Relaxed structures from a DFT study of Gd on Al's site in Al2O3 (R-3c)

They can include metastable forms and reference structures, such as a clean host or a free molecule. Learned potentials proposed many of the starting structures, and made any amorphous part.

A periodic cell (Al31GdO48), relaxed in r2SCAN:
80
Lattice="-4.7595 -8.2436 0 -9.5189 0 0 -4.7595 -2.7479 -8.6638" pbc="T T T"
Al -9.516 -8.156 -8.454
Al -11.815 -4.17 -8.454
Al -7.213 -4.169 -8.453
Al -14.275 -8.247 -8.423
O -13.436 -9.586 -7.561
O -8.415 -9.292 -7.604
O -11.155 -8.386 -7.574
O -15.855 -8.301 -7.562
O -13.535 -6.85 -7.561
O -8.76 -6.709 -7.598
O -10.942 -5.547 -7.598
O -6.192 -5.474 -7.572
O -13.348 -4.556 -7.605
O -8.843 -4.237 -7.598
O -11.199 -2.632 -7.573
O -6.78 -2.647 -7.604
Gd -4.758 -2.753 -7.148
Al -11.886 -6.891 -6.736
Al -7.124 -6.856 -6.735
Al -9.536 -2.749 -6.736
Al -9.515 -5.498 -6.26
Al -16.61 -9.563 -6.225
Al -11.967 -9.61 -6.225
Al -14.249 -5.566 -6.225
O -14.992 -9.726 -5.385
O -10.325 -9.697 -5.358
O -12.636 -8.13 -5.385
O -7.855 -8.109 -5.388
O -15.196 -6.886 -5.385
O -10.431 -6.876 -5.418
O -12.606 -5.634 -5.388
O -7.863 -5.604 -5.417
O -5.476 -4.102 -5.359
O -10.252 -4.016 -5.418
O -8.087 -2.755 -5.387
O -12.746 -2.699 -5.36
Al -9.526 -8.247 -4.577
Al -11.892 -4.116 -4.577
Al -7.131 -4.132 -4.577
Al -14.275 -8.247 -4.547
Al -4.755 -2.751 -4.163
Al -11.894 -6.866 -4.083
Al -7.142 -6.875 -4.083
Al -9.51 -2.755 -4.082
O -8.799 -6.978 -3.255
O -11.156 -5.376 -3.256
O -8.59 -4.138 -3.255
O -3.82 -4.107 -3.265
O -6.397 -2.883 -3.265
O -4.049 -1.261 -3.265
O -11.001 -8.232 -3.214
O -6.212 -8.245 -3.221
O -13.546 -6.986 -3.222
O -6.405 -5.417 -3.214
O -11.14 -2.843 -3.213
O -8.788 -1.262 -3.222
Al -9.515 -5.499 -2.415
Al -4.729 -5.48 -2.428
Al -7.132 -1.41 -2.428
Al -2.406 -1.363 -2.428
Al -9.538 -8.241 -1.952
Al -11.88 -4.106 -1.952
Al -7.128 -4.147 -1.952
Al -14.275 -8.246 -1.92
O -7.898 -8.367 -1.137
O -10.247 -6.755 -1.092
O -12.806 -5.466 -1.138
O -8.062 -5.503 -1.092
O -10.238 -4.239 -1.092
O -5.477 -4.238 -1.097
O -7.842 -2.666 -1.138
O -3.108 -2.633 -1.095
O -5.681 -1.382 -1.096
O -12.663 -8.349 -0.99
O -5.474 -6.802 -0.989
O -10.407 -1.348 -0.988
Al -7.208 -6.881 -0.244
Al -11.867 -6.805 -0.244
Al -9.471 -2.81 -0.245
Al -4.756 -2.751 -0.249

A periodic cell (Al31GdO48, charge +2), relaxed in r2SCAN:
80
Lattice="-4.7595 -8.2436 0 -9.5189 0 0 -4.7595 -2.7479 -8.6638" pbc="T T T"
Al -9.516 -8.147 -8.455
Al -7.257 -4.154 -8.478
Al -14.264 -8.178 -8.421
Al -11.682 -4.073 -8.42
O -11.064 -2.523 -7.65
O -8.393 -9.311 -7.626
O -11.155 -8.381 -7.559
O -15.848 -8.211 -7.6
O -8.741 -6.704 -7.616
O -13.53 -6.612 -7.56
O -10.938 -5.547 -7.602
O -6.116 -5.375 -7.553
O -8.857 -4.248 -7.609
O -6.91 -2.641 -7.601
O -13.45 -9.49 -7.538
Gd -4.898 -2.7 -7.348
O -12.876 -4.112 -6.907
Al -11.873 -6.882 -6.709
Al -7.119 -6.808 -6.731
Al -9.484 -2.732 -6.743
Al -16.527 -9.487 -6.382
Al -9.515 -5.511 -6.27
Al -11.985 -9.598 -6.213
Al -14.26 -5.556 -6.082
O -12.672 -3.081 -5.793
O -10.29 -9.754 -5.415
O -15.031 -9.74 -5.387
O -12.655 -8.151 -5.372
O -7.84 -8.159 -5.416
O -15.212 -6.898 -5.365
O -10.429 -6.9 -5.423
O -7.867 -5.625 -5.422
O -10.238 -4.046 -5.415
O -8.105 -2.748 -5.375
O -12.617 -5.728 -5.287
O -5.524 -4.075 -5.346
Al -9.512 -8.278 -4.627
Al -7.194 -4.154 -4.559
Al -14.296 -8.271 -4.534
Al -11.83 -4.25 -4.533
Al -7.151 -6.9 -4.074
Al -9.531 -2.763 -4.092
Al -4.92 -2.795 -4.116
Al -11.909 -6.929 -4.05
O -4.057 -1.338 -3.376
O -8.808 -7.014 -3.272
O -3.843 -4.096 -3.318
O -11.193 -2.857 -3.276
O -11.009 -8.276 -3.214
O -6.227 -8.269 -3.208
O -13.57 -7.012 -3.184
O -11.168 -5.411 -3.236
O -6.433 -5.424 -3.203
O -8.62 -4.136 -3.228
O -6.483 -2.884 -3.214
O -8.824 -1.28 -3.192
Al -2.471 -1.375 -2.494
Al -9.521 -5.525 -2.427
Al -4.752 -5.473 -2.443
Al -7.177 -1.398 -2.386
Al -9.56 -8.231 -1.969
Al -11.91 -4.113 -1.966
Al -14.295 -8.236 -1.913
Al -7.156 -4.124 -1.912
O -7.917 -8.379 -1.173
O -12.836 -5.456 -1.16
O -10.24 -6.735 -1.125
O -8.087 -5.462 -1.065
O -10.275 -4.241 -1.115
O -5.487 -4.237 -1.105
O -3.091 -2.627 -1.117
O -5.668 -1.39 -1.118
O -7.884 -2.597 -1.003
O -12.67 -8.351 -0.936
O -5.499 -6.83 -0.93
O -10.359 -1.305 -0.887
Al -11.857 -6.772 -0.307
Al -9.566 -2.845 -0.321
Al -4.752 -2.764 -0.259
Al -7.258 -6.865 -0.247

A periodic cell (Al31GdO48, charge +2, atomic moments summing to 1.9 μB), relaxed in r2SCAN:
80
Lattice="-4.7595 -8.2436 0 -9.5189 0 0 -4.7595 -2.7479 -8.6638" pbc="T T T"
Al -14.281 -8.249 -8.491
Al -9.52 -8.137 -8.465
Al -11.798 -4.177 -8.467
Al -7.228 -4.179 -8.471
O -8.391 -9.288 -7.611
O -11.157 -8.388 -7.575
O -8.759 -6.71 -7.599
O -10.94 -5.544 -7.598
O -6.186 -5.469 -7.572
O -13.354 -4.601 -7.605
O -8.837 -4.233 -7.598
O -11.204 -2.631 -7.569
O -6.806 -2.614 -7.616
O -13.431 -9.584 -7.534
O -15.854 -8.304 -7.537
O -13.538 -6.854 -7.532
Gd -4.748 -2.767 -7.115
Al -11.851 -6.885 -6.716
Al -7.144 -6.833 -6.718
Al -9.548 -2.778 -6.712
Al -9.514 -5.499 -6.254
Al -16.59 -9.569 -6.201
Al -11.969 -9.585 -6.201
Al -14.262 -5.585 -6.199
O -14.978 -9.727 -5.384
O -10.313 -9.707 -5.372
O -12.64 -8.117 -5.385
O -7.855 -8.116 -5.397
O -15.205 -6.897 -5.384
O -10.428 -6.878 -5.414
O -12.611 -5.636 -5.393
O -7.863 -5.603 -5.414
O -5.477 -4.097 -5.362
O -10.252 -4.018 -5.412
O -8.078 -2.752 -5.399
O -12.753 -2.707 -5.363
Al -9.515 -8.236 -4.567
Al -11.885 -4.136 -4.569
Al -7.15 -4.129 -4.568
Al -14.274 -8.247 -4.53
Al -11.893 -6.866 -4.071
Al -7.142 -6.876 -4.074
Al -9.508 -2.753 -4.074
Al -4.753 -2.751 -4.124
O -8.795 -6.981 -3.254
O -11.159 -5.376 -3.255
O -8.591 -4.134 -3.255
O -3.819 -4.11 -3.269
O -6.399 -2.88 -3.271
O -4.048 -1.26 -3.271
O -10.999 -8.239 -3.221
O -6.211 -8.244 -3.219
O -13.544 -6.987 -3.219
O -6.399 -5.413 -3.217
O -11.144 -2.835 -3.219
O -8.789 -1.263 -3.22
Al -9.516 -5.499 -2.447
Al -4.724 -5.478 -2.433
Al -7.133 -1.414 -2.435
Al -2.413 -1.357 -2.436
Al -9.535 -8.246 -1.953
Al -11.889 -4.108 -1.953
Al -7.125 -4.14 -1.954
Al -14.274 -8.244 -1.928
O -7.897 -8.353 -1.129
O -10.245 -6.758 -1.091
O -12.801 -5.472 -1.13
O -8.067 -5.496 -1.093
O -10.245 -4.24 -1.091
O -5.477 -4.235 -1.102
O -7.853 -2.669 -1.13
O -3.108 -2.631 -1.103
O -5.682 -1.382 -1.101
O -12.678 -8.369 -0.976
O -5.455 -6.797 -0.985
O -10.42 -1.323 -0.977
Al -7.171 -6.856 -0.3
Al -11.873 -6.846 -0.291
Al -9.51 -2.785 -0.298
Al -4.755 -2.75 -0.258

A periodic cell (Al31GdO48, charge -2), relaxed in r2SCAN:
80
Lattice="-4.7595 -8.2436 0 -9.5189 0 0 -4.7595 -2.7479 -8.6638" pbc="T T T"
Al -9.509 -8.165 -8.472
Al -11.826 -4.162 -8.479
Al -7.206 -4.163 -8.479
Al -14.271 -8.244 -8.424
O -13.438 -9.58 -7.561
O -8.398 -9.269 -7.572
O -11.148 -8.382 -7.564
O -15.84 -8.295 -7.559
O -13.532 -6.862 -7.557
O -8.758 -6.707 -7.598
O -10.938 -5.541 -7.599
O -6.192 -5.468 -7.564
O -13.329 -4.583 -7.565
O -8.835 -4.235 -7.596
O -11.195 -2.633 -7.566
O -6.789 -2.642 -7.594
Gd -4.747 -2.755 -7.028
Al -11.884 -6.885 -6.728
Al -7.12 -6.856 -6.728
Al -9.528 -2.746 -6.728
Al -9.511 -5.496 -6.277
Al -16.599 -9.55 -6.209
Al -11.97 -9.606 -6.215
Al -14.236 -5.577 -6.207
O -14.979 -9.726 -5.386
O -12.635 -8.123 -5.385
O -7.871 -8.092 -5.398
O -15.196 -6.891 -5.386
O -10.42 -6.864 -5.428
O -12.577 -5.624 -5.392
O -7.87 -5.601 -5.426
O -10.24 -4.025 -5.426
O -8.078 -2.778 -5.401
O -10.351 -9.67 -5.314
O -5.477 -4.147 -5.309
O -12.698 -2.681 -5.311
Al -9.526 -8.234 -4.567
Al -11.873 -4.116 -4.561
Al -7.131 -4.143 -4.564
Al -14.271 -8.244 -4.391
Al -4.75 -2.75 -4.151
Al -11.897 -6.864 -4.084
Al -7.135 -6.881 -4.084
Al -9.501 -2.747 -4.084
O -10.944 -8.217 -3.254
O -6.265 -8.248 -3.285
O -13.516 -6.935 -3.278
O -8.597 -4.137 -3.25
O -3.825 -4.118 -3.257
O -6.397 -2.869 -3.258
O -8.754 -1.309 -3.277
O -4.03 -1.262 -3.261
O -8.79 -6.963 -3.25
O -11.144 -5.385 -3.247
O -6.437 -5.384 -3.243
O -11.145 -2.891 -3.245
Al -4.753 -5.524 -2.457
Al -7.146 -1.364 -2.468
Al -2.353 -1.36 -2.464
Al -9.511 -5.496 -2.4
Al -9.525 -8.253 -1.947
Al -11.894 -4.109 -1.944
Al -7.119 -4.127 -1.944
Al -14.245 -8.255 -1.189
O -12.39 -8.336 -1.175
O -10.534 -1.551 -1.15
O -7.887 -8.36 -1.133
O -10.219 -6.751 -1.08
O -5.592 -6.604 -1.143
O -12.807 -5.477 -1.127
O -8.068 -5.48 -1.081
O -10.245 -4.252 -1.08
O -5.48 -4.197 -1.092
O -7.849 -2.652 -1.129
O -3.143 -2.662 -1.092
O -5.633 -1.403 -1.095
Al -7.2 -6.871 -0.239
Al -11.859 -6.815 -0.234
Al -9.481 -2.8 -0.231
Al -4.754 -2.751 -0.249

A periodic cell (Al31GdO48, charge -1, atomic moments summing to 0.7 μB), relaxed in r2SCAN:
80
Lattice="-4.7595 -8.2436 0 -9.5189 0 0 -4.7595 -2.7479 -8.6638" pbc="T T T"
Al -9.512 -8.159 -8.463
Al -11.814 -4.164 -8.465
Al -7.204 -4.167 -8.463
Al -14.27 -8.245 -8.417
O -13.436 -9.579 -7.55
O -8.404 -9.287 -7.604
O -11.15 -8.381 -7.561
O -15.843 -8.298 -7.551
O -13.531 -6.855 -7.55
O -8.759 -6.711 -7.588
O -10.939 -5.54 -7.588
O -6.19 -5.475 -7.561
O -13.344 -4.561 -7.603
O -8.832 -4.237 -7.588
O -11.19 -2.632 -7.561
O -6.78 -2.642 -7.607
Gd -4.756 -2.75 -7.11
Al -11.883 -6.885 -6.725
Al -7.121 -6.858 -6.725
Al -9.526 -2.747 -6.725
Al -9.51 -5.497 -6.26
Al -16.602 -9.561 -6.219
Al -11.962 -9.607 -6.219
Al -14.244 -5.568 -6.218
O -14.984 -9.721 -5.369
O -12.636 -8.128 -5.37
O -7.852 -8.105 -5.38
O -15.19 -6.891 -5.369
O -10.426 -6.869 -5.414
O -12.598 -5.631 -5.379
O -7.864 -5.605 -5.414
O -10.241 -4.018 -5.414
O -8.081 -2.757 -5.38
O -10.335 -9.677 -5.337
O -5.478 -4.125 -5.338
O -12.716 -2.694 -5.34
Al -9.523 -8.242 -4.566
Al -11.881 -4.114 -4.566
Al -7.127 -4.136 -4.566
Al -14.27 -8.245 -4.475
Al -4.751 -2.749 -4.169
Al -11.895 -6.868 -4.07
Al -7.131 -6.877 -4.07
Al -9.505 -2.746 -4.069
O -3.823 -4.114 -3.262
O -6.396 -2.87 -3.261
O -4.032 -1.263 -3.262
O -10.965 -8.224 -3.228
O -6.209 -8.238 -3.205
O -13.534 -6.984 -3.205
O -8.789 -6.971 -3.247
O -11.148 -5.382 -3.248
O -6.421 -5.393 -3.227
O -8.592 -4.135 -3.248
O -11.144 -2.871 -3.226
O -8.786 -1.267 -3.205
Al -9.51 -5.497 -2.401
Al -4.746 -5.487 -2.429
Al -7.123 -1.385 -2.43
Al -2.382 -1.375 -2.429
Al -9.525 -8.247 -1.944
Al -11.885 -4.11 -1.944
Al -7.122 -4.135 -1.944
Al -14.267 -8.245 -1.709
O -12.495 -8.355 -1.09
O -7.892 -8.364 -1.131
O -10.227 -6.754 -1.082
O -5.542 -6.66 -1.086
O -12.802 -5.467 -1.131
O -8.064 -5.49 -1.081
O -10.24 -4.249 -1.082
O -5.476 -4.205 -1.09
O -7.839 -2.663 -1.132
O -3.129 -2.652 -1.089
O -10.49 -1.479 -1.086
O -5.646 -1.395 -1.09
Al -7.198 -6.875 -0.242
Al -11.86 -6.812 -0.243
Al -9.473 -2.806 -0.242
Al -4.751 -2.75 -0.238

A periodic cell (Al31GdO48, charge +1, atomic moments summing to 0.9 μB), relaxed in r2SCAN:
80
Lattice="-4.7595 -8.2436 0 -9.5189 0 0 -4.7595 -2.7479 -8.6638" pbc="T T T"
Al -14.281 -8.259 -8.466
Al -9.526 -8.142 -8.465
Al -11.796 -4.176 -8.474
Al -7.213 -4.16 -8.458
O -13.435 -9.577 -7.569
O -8.413 -9.278 -7.605
O -11.157 -8.376 -7.578
O -15.858 -8.296 -7.552
O -8.763 -6.704 -7.603
O -10.942 -5.545 -7.601
O -6.187 -5.475 -7.576
O -13.342 -4.613 -7.608
O -8.84 -4.228 -7.603
O -11.21 -2.63 -7.573
O -6.755 -2.629 -7.606
O -13.539 -6.848 -7.538
Gd -4.723 -2.775 -7.158
Al -11.862 -6.89 -6.72
Al -7.141 -6.843 -6.729
Al -9.536 -2.748 -6.733
Al -9.514 -5.491 -6.261
Al -16.6 -9.563 -6.206
Al -11.962 -9.61 -6.236
Al -14.266 -5.581 -6.203
O -14.987 -9.726 -5.386
O -10.313 -9.704 -5.379
O -12.635 -8.129 -5.391
O -7.855 -8.108 -5.392
O -15.202 -6.894 -5.384
O -10.428 -6.874 -5.417
O -12.611 -5.637 -5.392
O -7.863 -5.601 -5.42
O -5.476 -4.095 -5.373
O -10.255 -4.012 -5.422
O -8.084 -2.751 -5.397
O -12.75 -2.702 -5.37
Al -9.517 -8.242 -4.579
Al -11.89 -4.12 -4.577
Al -7.139 -4.127 -4.581
Al -14.273 -8.251 -4.544
Al -4.752 -2.75 -4.157
Al -11.894 -6.866 -4.078
Al -7.141 -6.877 -4.078
Al -9.512 -2.753 -4.083
O -8.799 -6.98 -3.257
O -11.158 -5.375 -3.261
O -8.59 -4.135 -3.261
O -3.821 -4.108 -3.273
O -6.396 -2.883 -3.275
O -4.051 -1.261 -3.272
O -11.001 -8.24 -3.224
O -6.21 -8.247 -3.222
O -13.545 -6.989 -3.222
O -6.402 -5.415 -3.223
O -11.141 -2.842 -3.215
O -8.789 -1.261 -3.222
Al -9.515 -5.498 -2.437
Al -4.727 -5.477 -2.435
Al -7.132 -1.42 -2.444
Al -2.412 -1.362 -2.437
Al -9.534 -8.243 -1.957
Al -11.885 -4.106 -1.957
Al -7.126 -4.147 -1.958
Al -14.28 -8.242 -1.924
O -7.895 -8.362 -1.136
O -10.255 -6.759 -1.1
O -12.806 -5.467 -1.139
O -8.067 -5.499 -1.096
O -10.242 -4.247 -1.094
O -5.478 -4.232 -1.104
O -7.851 -2.669 -1.139
O -3.103 -2.629 -1.101
O -5.682 -1.383 -1.107
O -12.68 -8.359 -0.969
O -5.47 -6.795 -0.99
O -10.408 -1.335 -0.982
Al -7.196 -6.874 -0.258
Al -11.876 -6.821 -0.271
Al -9.505 -2.799 -0.29
Al -4.748 -2.748 -0.258

A periodic cell (Al75GdO114), relaxed in r2SCAN:
190
Lattice="7.1392 9.6176 4.3319 11.8987 -1.3739 -4.3319 -4.7595 10.9915 -4.3319" pbc="T T T"
O 8.057 7.809 -7.603
O 5.112 9.725 -7.603
O 8.243 11.319 -7.603
Gd 7.133 9.616 -7.14
Al 7.155 6.8 -6.22
Al 4.689 11.009 -6.22
Al 9.568 11.043 -6.22
O 8.797 4.216 -5.402
O 6.208 5.467 -5.403
O 10.982 5.494 -5.422
O 8.806 6.732 -5.395
O 4.025 6.754 -5.417
O 1.644 8.35 -5.422
O 6.414 8.274 -5.361
O 11.173 8.354 -5.418
O 3.804 9.614 -5.394
O 8.662 9.663 -5.362
O 1.63 10.881 -5.402
O 6.336 10.916 -5.361
O 11.196 10.888 -5.403
O 4.008 12.497 -5.404
O 8.801 12.506 -5.395
O 6.213 13.744 -5.418
O 10.985 13.755 -5.402
O 8.786 15.009 -5.422
Al 7.144 4.114 -4.562
Al 11.906 4.155 -4.576
Al 0.023 8.219 -4.576
Al 4.761 8.233 -4.565
Al 9.524 8.251 -4.565
Al 2.368 12.364 -4.563
Al 7.127 12.368 -4.565
Al 11.9 12.375 -4.562
Al 9.483 16.478 -4.576
Al 11.893 1.475 -4.118
Al 4.759 5.491 -4.087
Al 9.516 5.497 -4.088
Al -2.293 9.569 -4.118
Al 2.379 9.617 -4.087
Al 7.137 9.617 -4.145
Al 11.9 9.621 -4.087
Al 4.753 13.74 -4.087
Al 9.516 13.738 -4.088
Al 11.812 17.808 -4.118
O 12.636 2.921 -3.26
O 10.438 4.124 -3.252
O 3.109 5.387 -3.253
O 12.625 5.407 -3.257
O 0.747 6.97 -3.257
O -1.411 8.204 -3.26
O 12.815 8.245 -3.253
O 0.729 9.506 -3.252
O 5.487 15.221 -3.253
O 10.245 15.223 -3.252
O 8.04 16.475 -3.257
O 10.188 17.727 -3.26
O 7.96 0.066 -3.225
O 10.247 1.248 -3.239
O 7.863 2.867 -3.247
O 5.68 4.12 -3.243
O 7.864 5.388 -3.244
O 5.477 6.966 -3.228
O 10.247 6.982 -3.247
O 3.3 8.242 -3.247
O 8.065 8.25 -3.246
O 5.489 9.498 -3.246
O 10.263 9.505 -3.228
O -1.667 11.109 -3.239
O 3.11 11.102 -3.244
O 7.858 11.104 -3.246
O 12.627 11.104 -3.244
O 0.929 12.364 -3.247
O 5.671 12.381 -3.228
O 10.437 12.362 -3.244
O 3.105 13.628 -3.244
O 7.865 13.628 -3.247
O 12.62 13.621 -3.247
O -1.546 13.68 -3.225
O 14.997 15.106 -3.225
O 12.83 16.495 -3.239
Al 4.751 2.758 -2.404
Al 9.515 2.752 -2.403
Al 14.29 2.764 -2.41
Al -2.375 6.85 -2.41
Al 2.386 6.874 -2.41
Al 7.138 6.879 -2.409
Al 11.889 6.875 -2.41
Al 0.002 10.99 -2.403
Al 4.765 10.986 -2.409
Al 9.508 10.987 -2.409
Al 14.271 10.981 -2.404
Al 2.39 15.114 -2.404
Al 7.137 15.103 -2.41
Al 11.894 15.11 -2.403
Al 9.497 19.239 -2.41
Al 4.753 0.007 -1.927
Al 2.392 4.145 -1.943
Al 7.137 4.13 -1.922
Al 11.894 4.13 -1.931
Al 0.006 8.241 -1.931
Al 4.764 8.245 -1.927
Al 9.513 8.248 -1.927
Al 14.25 8.244 -1.943
Al 2.385 12.361 -1.922
Al 7.135 12.359 -1.927
Al 11.889 12.361 -1.922
Al 16.652 12.357 -1.927
Al 0.007 16.488 -1.927
Al 4.771 16.464 -1.944
Al 9.511 16.482 -1.931
O 4.038 1.496 -1.083
O 1.466 2.783 -1.131
O 6.219 2.752 -1.079
O -0.728 4.02 -1.086
O 4.038 4.024 -1.09
O 8.787 4.016 -1.084
O 1.656 5.619 -1.089
O 6.411 5.615 -1.076
O 11.163 5.607 -1.092
O 15.917 5.605 -1.086
O 3.84 6.875 -1.079
O 8.594 6.876 -1.079
O 13.341 6.87 -1.09
O 1.652 8.137 -1.092
O 6.41 8.134 -1.072
O 11.161 8.133 -1.079
O 15.891 8.123 -1.131
O 4.035 9.726 -1.079
O 8.785 9.729 -1.072
O 13.531 9.73 -1.09
O 1.461 10.99 -1.084
O 6.216 10.989 -1.072
O 10.967 10.99 -1.076
O 15.721 10.993 -1.083
O 4.034 12.248 -1.076
O 8.782 12.25 -1.079
O 13.541 12.255 -1.079
O 1.651 13.845 -1.079
O 6.411 13.844 -1.079
O 11.164 13.847 -1.084
O 3.843 15.098 -1.09
O 8.597 15.108 -1.092
O 1.654 16.363 -1.083
O 6.415 16.364 -1.089
O 4.054 17.946 -1.131
O 6.223 19.228 -1.086
Al 2.418 1.447 -0.239
Al 4.761 5.506 -0.242
Al 9.516 5.498 -0.25
Al 2.38 9.617 -0.249
Al 7.137 9.617 -0.241
Al 11.886 9.615 -0.241
Al 16.574 9.615 -0.238
Al 4.765 13.731 -0.241
Al 9.516 13.738 -0.25
Al 2.42 17.79 -0.239
Al 4.801 2.772 0.244
Al 2.378 6.875 0.233
Al 7.14 6.87 0.243
Al 11.892 6.868 0.233
Al 4.756 10.989 0.243
Al 9.515 10.994 0.243
Al 14.234 11.017 0.245
Al 2.377 15.063 0.244
Al 7.141 15.11 0.233
O 5.51 4.257 1.082
O 3.311 5.511 1.083
O 8.064 5.492 1.076
O 5.496 6.778 1.104
O 10.252 6.751 1.068
O 3.097 8.353 1.068
O 7.863 8.358 1.102
O 12.607 8.357 1.083
O 5.684 9.618 1.102
O 10.416 9.616 1.104
O 3.101 10.878 1.076
O 7.864 10.876 1.102
O 12.593 10.889 1.082
O 5.499 12.458 1.104
O 10.247 12.483 1.076
O 3.308 13.707 1.082
O 8.062 13.748 1.068
O 5.494 14.984 1.083
Al 9.517 8.216 1.914
Al 4.734 8.257 1.914
Al 7.161 12.379 1.914
Al 7.137 9.617 2.408
O 6.243 8.268 3.342
O 8.752 9.517 3.342
O 6.417 11.066 3.342

A periodic cell (Al31GdO48), relaxed in HSE06:
80
Lattice="-4.7595 -8.2436 0 -9.5189 0 0 -4.7595 -2.7479 -8.6638" pbc="T T T"
Al -9.516 -8.155 -8.454
Al -11.816 -4.168 -8.455
Al -7.216 -4.171 -8.455
Al -14.275 -8.246 -8.423
O -13.436 -9.584 -7.561
O -8.423 -9.302 -7.604
O -11.155 -8.388 -7.569
O -15.853 -8.304 -7.56
O -13.537 -6.851 -7.56
O -8.763 -6.709 -7.598
O -10.941 -5.544 -7.599
O -6.191 -5.472 -7.568
O -13.353 -4.544 -7.602
O -8.843 -4.239 -7.596
O -11.199 -2.63 -7.569
O -6.77 -2.65 -7.604
Gd -4.751 -2.752 -7.161
Al -11.887 -6.889 -6.739
Al -7.125 -6.857 -6.739
Al -9.534 -2.749 -6.738
Al -9.516 -5.499 -6.26
Al -16.61 -9.562 -6.223
Al -11.97 -9.61 -6.223
Al -14.247 -5.569 -6.223
O -14.992 -9.729 -5.385
O -10.323 -9.702 -5.364
O -12.633 -8.126 -5.385
O -7.856 -8.107 -5.388
O -15.201 -6.886 -5.385
O -10.435 -6.878 -5.418
O -12.603 -5.633 -5.388
O -7.862 -5.606 -5.419
O -5.473 -4.097 -5.365
O -10.251 -4.015 -5.419
O -8.086 -2.759 -5.388
O -12.751 -2.699 -5.362
Al -9.529 -8.251 -4.579
Al -14.274 -8.246 -4.554
Al -11.891 -4.113 -4.578
Al -7.126 -4.135 -4.577
Al -4.757 -2.75 -4.161
Al -11.894 -6.864 -4.08
Al -7.144 -6.874 -4.08
Al -9.509 -2.756 -4.081
O -8.804 -6.98 -3.257
O -11.154 -5.372 -3.258
O -8.587 -4.141 -3.258
O -3.818 -4.105 -3.265
O -6.399 -2.884 -3.264
O -4.051 -1.259 -3.265
O -11 -8.231 -3.212
O -6.207 -8.246 -3.225
O -13.549 -6.988 -3.225
O -6.404 -5.417 -3.211
O -11.14 -2.843 -3.211
O -8.79 -1.258 -3.226
Al -9.515 -5.498 -2.412
Al -4.726 -5.479 -2.429
Al -7.134 -1.41 -2.429
Al -2.407 -1.36 -2.429
Al -7.129 -4.147 -1.95
Al -14.274 -8.247 -1.919
Al -9.538 -8.241 -1.95
Al -11.879 -4.108 -1.95
O -7.898 -8.368 -1.136
O -10.249 -6.756 -1.091
O -12.808 -5.465 -1.137
O -8.061 -5.506 -1.091
O -10.236 -4.235 -1.091
O -5.476 -4.239 -1.097
O -7.84 -2.665 -1.139
O -3.108 -2.633 -1.097
O -5.684 -1.384 -1.096
O -12.664 -8.35 -0.988
O -5.473 -6.804 -0.987
O -10.408 -1.345 -0.986
Al -7.207 -6.884 -0.242
Al -11.87 -6.805 -0.242
Al -9.468 -2.806 -0.242
Al -4.755 -2.751 -0.248

A periodic cell (Al31GdO48, charge -1, net moment 1 μB), relaxed in HSE06:
80
Lattice="-4.7595 -8.2436 0 -9.5189 0 0 -4.7595 -2.7479 -8.6638" pbc="T T T"
Al -9.514 -8.157 -8.465
Al -11.813 -4.162 -8.466
Al -7.205 -4.171 -8.466
Al -14.27 -8.245 -8.414
O -8.401 -9.282 -7.604
O -11.151 -8.384 -7.558
O -8.76 -6.711 -7.589
O -10.938 -5.538 -7.59
O -6.189 -5.474 -7.559
O -13.341 -4.566 -7.603
O -8.832 -4.238 -7.588
O -11.188 -2.629 -7.561
O -6.788 -2.641 -7.606
O -13.434 -9.581 -7.549
O -15.843 -8.299 -7.549
O -13.532 -6.855 -7.549
Gd -4.744 -2.753 -7.119
Al -11.882 -6.886 -6.726
Al -7.121 -6.857 -6.726
Al -9.528 -2.748 -6.725
Al -9.511 -5.497 -6.259
Al -16.599 -9.562 -6.215
Al -11.967 -9.602 -6.213
Al -14.245 -5.571 -6.214
O -14.981 -9.723 -5.368
O -12.637 -8.122 -5.368
O -7.853 -8.106 -5.382
O -15.194 -6.892 -5.368
O -10.428 -6.869 -5.415
O -12.596 -5.631 -5.381
O -7.863 -5.607 -5.415
O -10.24 -4.017 -5.415
O -8.081 -2.759 -5.383
O -10.336 -9.678 -5.334
O -5.478 -4.125 -5.334
O -12.717 -2.692 -5.334
Al -9.524 -8.24 -4.566
Al -11.879 -4.113 -4.566
Al -7.128 -4.139 -4.565
Al -14.27 -8.245 -4.472
Al -4.75 -2.749 -4.165
Al -11.894 -6.865 -4.068
Al -7.133 -6.878 -4.068
Al -9.503 -2.748 -4.069
O -3.82 -4.113 -3.261
O -6.396 -2.872 -3.262
O -4.034 -1.26 -3.262
O -10.964 -8.225 -3.228
O -6.211 -8.239 -3.209
O -13.534 -6.982 -3.209
O -8.791 -6.972 -3.247
O -11.149 -5.38 -3.247
O -6.42 -5.393 -3.227
O -8.592 -4.136 -3.247
O -11.145 -2.872 -3.226
O -8.786 -1.268 -3.209
Al -9.51 -5.497 -2.4
Al -4.744 -5.488 -2.431
Al -7.125 -1.386 -2.432
Al -2.382 -1.373 -2.431
Al -9.526 -8.247 -1.943
Al -11.884 -4.109 -1.943
Al -7.121 -4.134 -1.944
Al -14.267 -8.246 -1.708
O -12.497 -8.357 -1.094
O -7.892 -8.365 -1.13
O -10.228 -6.753 -1.081
O -5.54 -6.661 -1.089
O -12.802 -5.466 -1.131
O -8.065 -5.489 -1.081
O -10.238 -4.248 -1.08
O -5.475 -4.205 -1.092
O -7.838 -2.663 -1.131
O -3.129 -2.651 -1.091
O -10.49 -1.477 -1.088
O -5.647 -1.396 -1.091
Al -7.198 -6.874 -0.245
Al -11.861 -6.813 -0.244
Al -9.473 -2.804 -0.243
Al -4.75 -2.75 -0.241
